Relaxed structures: Y2O2Te

One point defect at a time was put into Y2O2Te: Te vacancy; H interstitial. The perfect cell has 25 atoms. Its lattice was held, and the atoms relaxed.

Y2O2Te (I4/mmm), relaxed in r2SCAN+D3(BJ)-ATM:
{"group": "I4/mmm", "cell": {"a": 3.912, "c": 12.401}, "sites": [["O", "4d", 0, 0.5, 0.25], ["Te", "2a", 0, 0, 0], ["Y", "4e", 0, 0, 0.3372]]}

A neutral Te vacancy in Y2O2Te (I4/mmm), 25-atom cell, relaxed in r2SCAN+D3(BJ)-ATM:
{"group": "I4/m", "cell": {"a": 8.747, "c": 12.401}, "sites": [["O", "4d", 0, 0.5, 0.25], ["O", "16i", 0.0996, 0.1993, 0.2524], ["Te", "8h", 0.1266, 0.6933, 0.5], ["Y", "4e", 0, 0, 0.3386], ["Y", "16i", 0.0985, 0.7019, 0.1638]]}

A neutral H interstitial in Y2O2Te (I4/mmm), 25-atom cell, relaxed in r2SCAN:
26
Lattice="-3.9242 -7.8483 0 -7.8483 3.9242 0 -1.9621 5.8863 -6.2319" pbc="T T T"
Y -11.781 -0.041 -4.175
Y -7.848 -0.036 -4.228
Y -3.916 -0.03 -4.175
Y -7.854 3.897 -4.176
Y -3.919 3.88 -4.175
O -5.883 -3.958 -3.089
O -7.851 -1.999 -3.142
O -3.924 -1.998 -3.116
O -9.812 -0.033 -3.142
O -5.885 -0.039 -3.142
O -7.845 1.928 -3.143
O -3.926 1.929 -3.09
O -9.813 3.887 -3.09
O -5.886 3.889 -3.116
O -7.847 5.847 -3.09
Y -9.802 -1.992 -2.056
Y -5.892 -1.99 -2.056
Y -9.805 1.918 -2.056
Y -5.895 1.921 -2.057
Y -1.962 1.926 -2.004
H -5.885 -5.921 0
Te -3.723 -3.906 0
Te -7.903 -3.757 0
Te -4.124 -0.089 0
Te -7.85 -0.034 0
Te -7.794 3.685 0

A neutral H interstitial in Y2O2Te (I4/mmm), 25-atom cell, relaxed in PBEsol:
26
Lattice="-3.8886 -7.7773 0 -7.7773 3.8886 0 -1.9443 5.833 -6.1529" pbc="T T T"
Y -7.777 -0.035 -4.162
Y -11.668 -0.037 -4.139
Y -3.887 -0.033 -4.139
Y -7.78 3.855 -4.139
Y -3.886 3.852 -4.139
O -5.83 -3.92 -3.064
O -7.781 -1.983 -3.089
O -3.889 -1.98 -3.076
O -9.725 -0.032 -3.088
O -5.829 -0.039 -3.089
O -7.774 1.913 -3.089
O -3.892 1.913 -3.064
O -9.725 3.85 -3.064
O -5.833 3.853 -3.077
O -7.774 5.794 -3.064
Y -9.72 -1.977 -2.014
Y -5.835 -1.978 -2.014
Y -9.719 1.907 -2.014
Y -5.835 1.907 -2.014
Y -1.944 1.909 -1.991
H -5.832 -5.87 0
Te -3.723 -3.87 0
Te -7.832 -3.759 0
Te -4.055 -0.089 0
Te -7.778 -0.036 0
Te -7.722 3.688 0

A neutral H interstitial in Y2O2Te (I4/mmm), 25-atom cell, relaxed in r2SCAN+D3(BJ)-ATM:
26
Lattice="-3.912 -7.8239 0 -7.8239 3.912 0 -1.956 5.868 -6.2003" pbc="T T T"
Y -11.742 -0.04 -4.162
Y -7.824 -0.036 -4.207
Y -3.906 -0.031 -4.162
Y -7.829 3.882 -4.162
Y -3.907 3.871 -4.162
O -5.865 -3.945 -3.078
O -7.827 -1.994 -3.122
O -3.912 -1.991 -3.1
O -9.782 -0.032 -3.122
O -5.866 -0.039 -3.122
O -7.821 1.923 -3.122
O -3.914 1.924 -3.079
O -9.783 3.874 -3.079
O -5.868 3.876 -3.1
O -7.822 5.829 -3.079
Y -9.774 -1.987 -2.038
Y -5.873 -1.986 -2.038
Y -9.775 1.915 -2.038
Y -5.874 1.916 -2.038
Y -1.956 1.92 -1.994
H -5.867 -5.903 0
Te -3.724 -3.895 0
Te -7.877 -3.759 0
Te -4.099 -0.088 0
Te -7.825 -0.035 0
Te -7.771 3.688 0
